Computed properties of As4TeO7 (P-1)

This crystal was derived from P4SeO7 (P-1) by replacing P by As, then replacing Se by Te.

Method
r2SCAN+D3(BJ): meta-GGA DFT (VASP), gave the structure
HSE06+D3(BJ): hybrid DFT (VASP), at the r2SCAN+D3(BJ) geometry
rev-vdW-DF2: plane-wave DFT (VASP), relaxed for itself

Computing times, on virtual CPUs of a shared AMD EPYC server
Method | k-points | One run
r2SCAN+D3(BJ) (VASP) | 3×3×3 | not given
r2SCAN+D3(BJ) (GPAW) | 3×3×3 | 21 min on 8 CPUs
rev-vdW-DF2 (VASP) | 3×3×3 | not given
r2SCAN+D4 (VASP) | 3×3×3 | not given
mTASK (VASP) | 3×3×3 | not given
B1WC (VASP) | 2×2×2 | not given
HSE06+D3(BJ) (VASP) | 2×2×2 | not given
One run is the wall time to compute the 24-atom cell from scratch, at fixed geometry with those k-points, plus any analysis of its bands, orbitals and charges, which differs between methods.

Spin-orbit coupling is left out of the properties listed below, though the crystal holds Te.

Properties
Band gap (eV): r2SCAN+D3(BJ) gives 1.88, HSE06+D3(BJ) gives 2.54, rev-vdW-DF2 gives 1.20
Formation energy (eV/atom): r2SCAN+D3(BJ) gives −1.040, rev-vdW-DF2 gives −1.006
Volume per atom (Å³): r2SCAN+D3(BJ) gives 17.70, rev-vdW-DF2 gives 17.60
Harmonic-mean electron mass (m_e): r2SCAN+D3(BJ) gives 1.634, rev-vdW-DF2 gives 2.024

In r2SCAN+D3(BJ) the gap is nearly direct; the valence edge is mainly Te p. The machine-learned potential MACE-MPA-0+D3(BJ) has no result, as it relaxes the crystal to another structure.

Structure
Triclinic, P-1 (No. 2), with a = 6.834 Å, b = 7.425 Å, c = 8.817 Å, α = 95.5°, β = 105.2°, γ = 97.1°
O 2i (0.037, 0.302, 0.422), 2i (0.051, 0.050, 0.176), 2i (0.005, 0.601, 0.874), 2i (0.278, 0.245, 0.953), 2i (0.718, 0.024, 0.292), 2i (0.320, 0.879, 0.006), 2i (0.666, 0.376, 0.240)
As 2i (0.168, 0.292, 0.263), 2i (0.209, 0.028, 0.882), 2i (0.772, 0.253, 0.393), 2i (0.724, 0.372, 0.049)
Te 2i (0.375, 0.734, 0.388)